Relaxed structures: LiInO2

Biaxial strain was applied to LiInO2 in the (001) plane. Positive strain is tensile. The atoms and the rest of the lattice relaxed, so that the only stress is the imposed one.

LiInO2 (I41/amd), relaxed in PBE (VASP):
{"group": "I4_1/amd", "origin": 2, "cell": {"a": 4.375, "c": 9.521}, "sites": [["In", "4b", 0, 0.25, 0.375], ["Li", "4a", 0, 0.25, 0.875], ["O", "8e", 0, 0.25, 0.1432]]}

LiInO2 (I41/amd), relaxed in AM05 (SIESTA):
{"group": "I4_1/amd", "origin": 2, "cell": {"a": 4.392, "c": 9.314}, "sites": [["In", "4b", 0, 0.25, 0.375], ["Li", "4a", 0, 0.25, 0.875], ["O", "8e", 0, 0.25, 0.1404]]}

LiInO2 (I41/amd), -1.2% biaxial strain in the (001) plane, relaxed in PBE (VASP):
{"group": "I4_1/amd", "origin": 2, "cell": {"a": 4.322, "c": 9.747}, "sites": [["In", "4b", 0, 0.25, 0.375], ["Li", "4a", 0, 0.25, 0.875], ["O", "8e", 0, 0.25, 0.1467]]}

LiInO2 (I41/amd), -1.2% biaxial strain in the (001) plane, relaxed in AM05 (SIESTA):
{"group": "I4_1/amd", "origin": 2, "cell": {"a": 4.339, "c": 9.491}, "sites": [["In", "4b", 0, 0.25, 0.375], ["Li", "4a", 0, 0.25, 0.875], ["O", "8e", 0, 0.25, 0.1432]]}

LiInO2 (I41/amd), +1.2% biaxial strain in the (001) plane, relaxed in PBE (VASP):
{"group": "I4_1/amd", "origin": 2, "cell": {"a": 4.427, "c": 9.33}, "sites": [["In", "4b", 0, 0.25, 0.375], ["Li", "4a", 0, 0.25, 0.875], ["O", "8e", 0, 0.25, 0.1404]]}

LiInO2 (I41/amd), +1.2% biaxial strain in the (001) plane, relaxed in AM05 (SIESTA):
{"group": "I4_1/amd", "origin": 2, "cell": {"a": 4.444, "c": 9.169}, "sites": [["In", "4b", 0, 0.25, 0.375], ["Li", "4a", 0, 0.25, 0.875], ["O", "8e", 0, 0.25, 0.1384]]}

LiInO2 (I41/amd), +2.4% biaxial strain in the (001) plane, relaxed in PBE (VASP):
{"group": "I4_1/amd", "origin": 2, "cell": {"a": 4.48, "c": 9.165}, "sites": [["In", "4b", 0, 0.25, 0.375], ["Li", "4a", 0, 0.25, 0.875], ["O", "8e", 0, 0.25, 0.138]]}

LiInO2 (I41/amd), +2.4% biaxial strain in the (001) plane, relaxed in AM05 (SIESTA):
{"group": "I4_1/amd", "origin": 2, "cell": {"a": 4.497, "c": 9.04}, "sites": [["In", "4b", 0, 0.25, 0.375], ["Li", "4a", 0, 0.25, 0.875], ["O", "8e", 0, 0.25, 0.1367]]}

LiInO2 (I41/amd), +2.4% biaxial strain in the (001) plane, other dimensions held, relaxed in PBE (VASP):
{"group": "I4_1/amd", "origin": 2, "cell": {"a": 4.48, "c": 9.521}, "sites": [["In", "4b", 0, 0.25, 0.375], ["Li", "4a", 0, 0.25, 0.875], ["O", "8e", 0, 0.25, 0.1446]]}

LiInO2 (I41/amd), +2.4% biaxial strain in the (001) plane, other dimensions held, relaxed in AM05 (SIESTA):
{"group": "I4_1/amd", "origin": 2, "cell": {"a": 4.497, "c": 9.315}, "sites": [["In", "4b", 0, 0.25, 0.375], ["Li", "4a", 0, 0.25, 0.875], ["O", "8e", 0, 0.25, 0.1419]]}
